Relaxed structures: TaMnCoAl

In TaMnCoAl, every Co atom was replaced by Ni or Rh. Each began in the structure of TaMnCoAl, and the atoms and the lattice relaxed within its symmetry.

TaMnRhAl (F-43m), held on the lattice of TaMnCoAl, relaxed in PBE (VASP):
{"group": "F-43m", "cell": {"a": 5.94}, "sites": [["Al", "4b", 0, 0, 0.5], ["Mn", "4c", 0.25, 0.25, 0.25], ["Rh", "4d", 0.25, 0.25, 0.75], ["Ta", "4a", 0, 0, 0]]}
